Relaxed structures: ScCo3B2

In ScCo3B2, every Sc atom was replaced by Y, Zr, Lu or Hf. Each began in the structure of ScCo3B2, and the atoms and the lattice relaxed within its symmetry.

LuCo3B2 (P6/mmm), relaxed in PBE (VASP):
{"group": "P6/mmm", "cell": {"a": 4.948, "c": 3.001}, "sites": [["B", "2c", "1/3", "2/3", 0], ["Co", "3g", 0, 0.5, 0.5], ["Lu", "1a", 0, 0, 0]]}

LuCo3B2 (P6/mmm), held on the lattice of ScCo3B2, spin-polarized, relaxed in PBE (VASP):
{"group": "P6/mmm", "cell": {"a": 4.898, "c": 2.957}, "sites": [["B", "2c", "1/3", "2/3", 0], ["Co", "3g", 0, 0.5, 0.5], ["Lu", "1a", 0, 0, 0]]}
